Relaxed structures: ZrW2TiC4

Biaxial strain was applied to ZrW2TiC4 in the (001) plane. Positive strain is tensile. Indices refer to the conventional cell of the ordered crystal (C2/m). The atoms and the rest of the lattice relaxed, so that the only stress is the imposed one.

ZrW2TiC4 (C2/m), relaxed in r2SCAN (VASP):
{"group": "C2/m", "cell": {"a": 10.424, "b": 3.111, "c": 5.469, "beta": 99.68}, "sites": [["C", "4i", 0.1242, 0, 0.3835], ["C", "4i", 0.1342, 0.5, 0.8676], ["Ti", "2d", 0, 0.5, 0.5], ["W", "4i", 0.2487, 0, 0.7315], ["Zr", "2a", 0, 0, 0]]}

ZrW2TiC4 (C2/m), relaxed in PBEsol (VASP):
{"group": "C2/m", "cell": {"a": 10.354, "b": 3.095, "c": 5.425, "beta": 99.8}, "sites": [["C", "4i", 0.1241, 0, 0.3838], ["C", "4i", 0.1341, 0.5, 0.8684], ["Ti", "2d", 0, 0.5, 0.5], ["W", "4i", 0.2496, 0, 0.7344], ["Zr", "2a", 0, 0, 0]]}

ZrW2TiC4 (C2/m), +0.8% biaxial strain in the (001) plane, relaxed in r2SCAN (VASP):
{"group": "C2/m", "cell": {"a": 10.507, "b": 3.136, "c": 5.44, "beta": 99.69}, "sites": [["C", "4i", 0.125, 0, 0.3838], ["C", "4i", 0.1338, 0.5, 0.8676], ["Ti", "2d", 0, 0.5, 0.5], ["W", "4i", 0.2487, 0, 0.7336], ["Zr", "2a", 0, 0, 0]]}

ZrW2TiC4 (C2/m), +0.8% biaxial strain in the (001) plane, relaxed in PBEsol (VASP):
{"group": "C2/m", "cell": {"a": 10.437, "b": 3.119, "c": 5.394, "beta": 99.78}, "sites": [["C", "4i", 0.1251, 0, 0.3841], ["C", "4i", 0.1335, 0.5, 0.8682], ["Ti", "2d", 0, 0.5, 0.5], ["W", "4i", 0.2496, 0, 0.7372], ["Zr", "2a", 0, 0, 0]]}

ZrW2TiC4 (C2/m), +1.6% biaxial strain in the (001) plane, relaxed in r2SCAN (VASP):
{"group": "C2/m", "cell": {"a": 10.59, "b": 3.161, "c": 5.408, "beta": 99.79}, "sites": [["C", "4i", 0.1263, 0, 0.3842], ["C", "4i", 0.1331, 0.5, 0.8673], ["Ti", "2d", 0, 0.5, 0.5], ["W", "4i", 0.2487, 0, 0.7376], ["Zr", "2a", 0, 0, 0]]}

ZrW2TiC4 (C2/m), +1.6% biaxial strain in the (001) plane, relaxed in PBEsol (VASP):
{"group": "C2/m", "cell": {"a": 10.52, "b": 3.144, "c": 5.361, "beta": 99.78}, "sites": [["C", "4i", 0.1263, 0, 0.3844], ["C", "4i", 0.1327, 0.5, 0.8677], ["Ti", "2d", 0, 0.5, 0.5], ["W", "4i", 0.2497, 0, 0.7409], ["Zr", "2a", 0, 0, 0]]}

ZrW2TiC4 (C2/m), +2.4% biaxial strain in the (001) plane, relaxed in r2SCAN (VASP):
{"group": "C2/m", "cell": {"a": 10.674, "b": 3.186, "c": 5.378, "beta": 99.89}, "sites": [["C", "4i", 0.1273, 0, 0.3845], ["C", "4i", 0.1325, 0.5, 0.8672], ["Ti", "2d", 0, 0.5, 0.5], ["W", "4i", 0.2487, 0, 0.7409], ["Zr", "2a", 0, 0, 0]]}

ZrW2TiC4 (C2/m), +2.4% biaxial strain in the (001) plane, relaxed in PBEsol (VASP):
{"group": "C2/m", "cell": {"a": 10.602, "b": 3.169, "c": 5.333, "beta": 99.79}, "sites": [["C", "4i", 0.1272, 0, 0.3845], ["C", "4i", 0.1323, 0.5, 0.8675], ["Ti", "2d", 0, 0.5, 0.5], ["W", "4i", 0.2497, 0, 0.7433], ["Zr", "2a", 0, 0, 0]]}

ZrW2TiC4 (C2/m), +2.4% biaxial strain in the (001) plane, other dimensions held, relaxed in r2SCAN (VASP):
{"group": "C2/m", "cell": {"a": 10.674, "b": 3.186, "c": 5.472, "beta": 99.9}, "sites": [["C", "4i", 0.1264, 0, 0.3841], ["C", "4i", 0.1336, 0.5, 0.867], ["Ti", "2d", 0, 0.5, 0.5], ["W", "4i", 0.2478, 0, 0.7348], ["Zr", "2a", 0, 0, 0]]}

ZrW2TiC4 (C2/m), +2.4% biaxial strain in the (001) plane, other dimensions held, relaxed in PBEsol (VASP):
{"group": "C2/m", "cell": {"a": 10.602, "b": 3.169, "c": 5.429, "beta": 100.03}, "sites": [["C", "4i", 0.1266, 0, 0.3842], ["C", "4i", 0.1333, 0.5, 0.8677], ["Ti", "2d", 0, 0.5, 0.5], ["W", "4i", 0.2489, 0, 0.7388], ["Zr", "2a", 0, 0, 0]]}
